Relaxed structures: Sn2GeSi9

One point defect at a time was put into Sn2GeSi9: Si vacancy (site 3 of 9); Sn vacancy (next to 3 Ge and 1 Si). The perfect cell has 48 atoms. Its lattice was held, and the atoms relaxed.

Sn2GeSi9 (P3m1), relaxed in PBEsol:
{"group": "P3m1", "cell": {"a": 3.954, "c": 19.751}, "sites": [["Ge", "1c", "2/3", "1/3", 0.7972], ["Si", "1a", 0, 0, 0.3256], ["Si", "1a", 0, 0, 0.5192], ["Si", "1a", 0, 0, 0.6392], ["Si", "1a", 0, 0, 0.9855], ["Si", "1c", "2/3", "1/3", 0.0225], ["Si", "1c", "2/3", "1/3", 0.1415], ["Si", "1c", "2/3", "1/3", 0.3622], ["Si", "1c", "2/3", "1/3", 0.4823], ["Si", "1c", "2/3", "1/3", 0.6761], ["Sn", "1a", 0, 0, 0.1943], ["Sn", "1a", 0, 0, 0.8545]]}

A neutral Si vacancy (site 3 of 9) in Sn2GeSi9 (P3m1), 48-atom cell, relaxed in r2SCAN:
{"group": "P3m1", "cell": {"a": 7.934, "c": 19.813}, "sites": [["Ge", "1b", "1/3", "2/3", 0.7974], ["Ge", "3d", 0.3374, 0.1687, 0.7956], ["Si", "1a", 0, 0, 0.5155], ["Si", "1a", 0, 0, 0.6364], ["Si", "1a", 0, 0, 0.9799], ["Si", "1b", "1/3", "2/3", 0.0223], ["Si", "1b", "1/3", "2/3", 0.1409], ["Si", "1b", "1/3", "2/3", 0.3558], ["Si", "1b", "1/3", "2/3", 0.4766], ["Si", "1b", "1/3", "2/3", 0.6754], ["Si", "3d", 0.0003, 0.5001, 0.5154], ["Si", "3d", 0.0005, 0.5002, 0.6361], ["Si", "3d", 0.2325, 0.1162, 0.145], ["Si", "3d", 0.3236, 0.1618, 0.026], ["Si", "3d", 0.3329, 0.1664, 0.4766], ["Si", "3d", 0.3344, 0.1672, 0.6744], ["Si", "3d", 0.3413, 0.1706, 0.356], ["Si", "3d", 0.5012, 0.0024, 0.3192], ["Si", "3d", 0.5016, 0.0032, 0.9889], ["Sn", "1a", 0, 0, 0.297], ["Sn", "1a", 0, 0, 0.8498], ["Sn", "3d", 0.5004, 0.0008, 0.8561], ["Sn", "3d", 0.5082, 0.0164, 0.1866]]}

A neutral Si vacancy (site 3 of 9) in Sn2GeSi9 (P3m1), 48-atom cell, relaxed in PBEsol:
{"group": "P3m1", "cell": {"a": 7.907, "c": 19.751}, "sites": [["Ge", "1c", "2/3", "1/3", 0.7974], ["Ge", "3d", 0.1641, 0.3282, 0.7954], ["Si", "1b", "1/3", "2/3", 0.5153], ["Si", "1b", "1/3", "2/3", 0.6363], ["Si", "1b", "1/3", "2/3", 0.9808], ["Si", "1c", "2/3", "1/3", 0.0231], ["Si", "1c", "2/3", "1/3", 0.1419], ["Si", "1c", "2/3", "1/3", 0.3543], ["Si", "1c", "2/3", "1/3", 0.4755], ["Si", "1c", "2/3", "1/3", 0.6748], ["Si", "3d", 0.1642, 0.3284, 0.3551], ["Si", "3d", 0.166, 0.3319, 0.6737], ["Si", "3d", 0.1672, 0.3345, 0.4759], ["Si", "3d", 0.1718, 0.3435, 0.0278], ["Si", "3d", 0.2202, 0.4404, 0.1467], ["Si", "3d", 0.3291, 0.1645, 0.9906], ["Si", "3d", 0.33, 0.165, 0.3188], ["Si", "3d", 0.3337, 0.1668, 0.5143], ["Si", "3d", 0.334, 0.167, 0.6353], ["Sn", "1b", "1/3", "2/3", 0.2926], ["Sn", "1b", "1/3", "2/3", 0.8503], ["Sn", "3d", 0.31, 0.155, 0.186], ["Sn", "3d", 0.3324, 0.1662, 0.8576]]}

A neutral Sn vacancy (next to 3 Ge and 1 Si) in Sn2GeSi9 (P3m1), 48-atom cell, relaxed in r2SCAN:
{"group": "P3m1", "cell": {"a": 7.934, "c": 19.813}, "sites": [["Ge", "1c", "2/3", "1/3", 0.8001], ["Ge", "3d", 0.2072, 0.4144, 0.8039], ["Si", "1b", "1/3", "2/3", 0.3249], ["Si", "1b", "1/3", "2/3", 0.519], ["Si", "1b", "1/3", "2/3", 0.6381], ["Si", "1b", "1/3", "2/3", 0.9736], ["Si", "1c", "2/3", "1/3", 0.0184], ["Si", "1c", "2/3", "1/3", 0.1379], ["Si", "1c", "2/3", "1/3", 0.363], ["Si", "1c", "2/3", "1/3", 0.484], ["Si", "1c", "2/3", "1/3", 0.6794], ["Si", "3d", 0.166, 0.332, 0.4829], ["Si", "3d", 0.1662, 0.3325, 0.3624], ["Si", "3d", 0.1671, 0.3342, 0.1379], ["Si", "3d", 0.1695, 0.339, 0.6819], ["Si", "3d", 0.1703, 0.3405, 0.0185], ["Si", "3d", 0.331, 0.1655, 0.9829], ["Si", "3d", 0.3313, 0.1657, 0.6438], ["Si", "3d", 0.3331, 0.1665, 0.5227], ["Si", "3d", 0.3338, 0.1669, 0.3245], ["Sn", "1b", "1/3", "2/3", 0.1933], ["Sn", "3d", 0.3165, 0.1583, 0.8506], ["Sn", "3d", 0.333, 0.1665, 0.1927]]}

A neutral Sn vacancy (next to 3 Ge and 1 Si) in Sn2GeSi9 (P3m1), 48-atom cell, relaxed in PBEsol:
{"group": "P3m1", "cell": {"a": 7.907, "c": 19.751}, "sites": [["Ge", "1b", "1/3", "2/3", 0.8009], ["Ge", "3d", 0.2402, 0.1201, 0.8056], ["Si", "1a", 0, 0, 0.3257], ["Si", "1a", 0, 0, 0.519], ["Si", "1a", 0, 0, 0.6385], ["Si", "1a", 0, 0, 0.9678], ["Si", "1b", "1/3", "2/3", 0.0167], ["Si", "1b", "1/3", "2/3", 0.1365], ["Si", "1b", "1/3", "2/3", 0.3633], ["Si", "1b", "1/3", "2/3", 0.4847], ["Si", "1b", "1/3", "2/3", 0.6796], ["Si", "3d", 0.0005, 0.5003, 0.3244], ["Si", "3d", 0.3234, 0.1617, 0.0171], ["Si", "3d", 0.3267, 0.1633, 0.6832], ["Si", "3d", 0.331, 0.1655, 0.1368], ["Si", "3d", 0.3346, 0.1673, 0.3626], ["Si", "3d", 0.3351, 0.1675, 0.4834], ["Si", "3d", 0.5002, 0.0005, 0.5234], ["Si", "3d", 0.5015, 0.003, 0.645], ["Si", "3d", 0.5018, 0.0035, 0.9825], ["Sn", "1a", 0, 0, 0.1941], ["Sn", "3d", 0.5002, 0.0004, 0.1922], ["Sn", "3d", 0.5126, 0.0252, 0.85]]}
